Relaxed structures: Sc4InN5

In Sc4InN5, every In atom was replaced by Al, Ga or Y. Each began in the structure of Sc4InN5, and the atoms and the lattice relaxed within its symmetry.

Sc4AlN5 (R-3m), relaxed in LDA (VASP):
{"group": "R-3m", "cell": {"a": 3.088, "c": 37.657}, "sites": [["Al", "3a", 0, 0, 0], ["N", "3b", 0, 0, 0.5], ["N", "6c", 0, 0, 0.0981], ["N", "6c", 0, 0, 0.3038], ["Sc", "6c", 0, 0, 0.2009], ["Sc", "6c", 0, 0, 0.3971]]}

Sc4GaN5 (R-3m), relaxed in LDA (VASP):
{"group": "R-3m", "cell": {"a": 3.117, "c": 37.676}, "sites": [["Ga", "3a", 0, 0, 0], ["N", "3b", 0, 0, 0.5], ["N", "6c", 0, 0, 0.0984], ["N", "6c", 0, 0, 0.3024], ["Sc", "6c", 0, 0, 0.2008], ["Sc", "6c", 0, 0, 0.3975]]}

Sc4YN5 (R-3m), relaxed in LDA (VASP):
{"group": "R-3m", "cell": {"a": 3.193, "c": 39.115}, "sites": [["N", "3b", 0, 0, 0.5], ["N", "6c", 0, 0, 0.1018], ["N", "6c", 0, 0, 0.2965], ["Sc", "6c", 0, 0, 0.1991], ["Sc", "6c", 0, 0, 0.4027], ["Y", "3a", 0, 0, 0]]}

Sc4GaN5 (R-3m), held on the lattice of Sc4InN5, relaxed in LDA (VASP):
{"group": "R-3m", "cell": {"a": 3.173, "c": 38.514}, "sites": [["Ga", "3a", 0, 0, 0], ["N", "3b", 0, 0, 0.5], ["N", "6c", 0, 0, 0.0985], ["N", "6c", 0, 0, 0.3022], ["Sc", "6c", 0, 0, 0.2007], ["Sc", "6c", 0, 0, 0.3977]]}
